Relaxed structures: MgZnO2

In MgZnO2, one O atom in 24 (site 1 of 8) was replaced by N or Cl. All runs used one cell of 48 atoms, in which the atoms and the lattice relaxed.

MgZnO2 (P3m1), relaxed in PBE (VASP):
{"group": "P3m1", "cell": {"a": 3.298, "c": 20.87}, "sites": [["Mg", "1b", "1/3", "2/3", 0.6244], ["Mg", "1b", "1/3", "2/3", 0.8723], ["Mg", "1c", "2/3", "1/3", 0.2483], ["Mg", "1c", "2/3", "1/3", 0.7485], ["O", "1b", "1/3", "2/3", 0.025], ["O", "1b", "1/3", "2/3", 0.2751], ["O", "1b", "1/3", "2/3", 0.5284], ["O", "1b", "1/3", "2/3", 0.7766], ["O", "1c", "2/3", "1/3", 0.1523], ["O", "1c", "2/3", "1/3", 0.4013], ["O", "1c", "2/3", "1/3", 0.6529], ["O", "1c", "2/3", "1/3", 0.8988], ["Zn", "1b", "1/3", "2/3", 0.1219], ["Zn", "1b", "1/3", "2/3", 0.3716], ["Zn", "1c", "2/3", "1/3", 0.4981], ["Zn", "1c", "2/3", "1/3", 0.9954]]}

N substituting for O (site 1 of 8) in MgZnO2 (P3m1), 1 in 24, spin-polarized, relaxed in PBE (VASP):
{"group": "P31m", "cell": {"a": 5.71, "c": 20.97}, "sites": [["Mg", "1a", 0, 0, 0.2508], ["Mg", "1a", 0, 0, 0.7508], ["Mg", "2b", "1/3", "2/3", 0.2539], ["Mg", "2b", "1/3", "2/3", 0.7512], ["Mg", "3c", 0, 0.3321, 0.3763], ["Mg", "3c", 0, 0.3419, 0.1296], ["N", "1a", 0, 0, 0.0995], ["O", "1a", 0, 0, 0.3467], ["O", "1a", 0, 0, 0.5987], ["O", "1a", 0, 0, 0.8462], ["O", "2b", "1/3", "2/3", 0.1002], ["O", "2b", "1/3", "2/3", 0.3486], ["O", "2b", "1/3", "2/3", 0.5983], ["O", "2b", "1/3", "2/3", 0.8467], ["O", "3c", 0, 0.3327, 0.4718], ["O", "3c", 0, 0.3333, 0.9731], ["O", "3c", 0, 0.3336, 0.7241], ["O", "3c", 0, 0.337, 0.2248], ["Zn", "1a", 0, 0, 0.0075], ["Zn", "1a", 0, 0, 0.5025], ["Zn", "2b", "1/3", "2/3", 0.0037], ["Zn", "2b", "1/3", "2/3", 0.502], ["Zn", "3c", 0, 0.3326, 0.8772], ["Zn", "3c", 0, 0.3337, 0.6282]]}

Cl substituting for O (site 1 of 8) in MgZnO2 (P3m1), 1 in 24, relaxed in PBE (VASP):
{"group": "P31m", "cell": {"a": 5.772, "c": 21.179}, "sites": [["Cl", "1a", 0, 0, 0.0958], ["Mg", "1a", 0, 0, 0.2554], ["Mg", "1a", 0, 0, 0.7516], ["Mg", "2b", "1/3", "2/3", 0.2594], ["Mg", "2b", "1/3", "2/3", 0.7473], ["Mg", "3c", 0, 0.332, 0.381], ["Mg", "3c", 0, 0.3881, 0.1351], ["O", "1a", 0, 0, 0.3494], ["O", "1a", 0, 0, 0.5995], ["O", "1a", 0, 0, 0.8488], ["O", "2b", "1/3", "2/3", 0.1016], ["O", "2b", "1/3", "2/3", 0.3519], ["O", "2b", "1/3", "2/3", 0.6005], ["O", "2b", "1/3", "2/3", 0.8421], ["O", "3c", 0, 0.3307, 0.7239], ["O", "3c", 0, 0.3332, 0.4746], ["O", "3c", 0, 0.338, 0.2273], ["O", "3c", 0, 0.3416, 0.97], ["Zn", "1a", 0, 0, 0.5049], ["Zn", "1a", 0, 0, 0.9702], ["Zn", "2b", "1/3", "2/3", 0.5053], ["Zn", "2b", "1/3", "2/3", 0.9996], ["Zn", "3c", 0, 0.3316, 0.6285], ["Zn", "3c", 0, 0.3456, 0.8718]]}
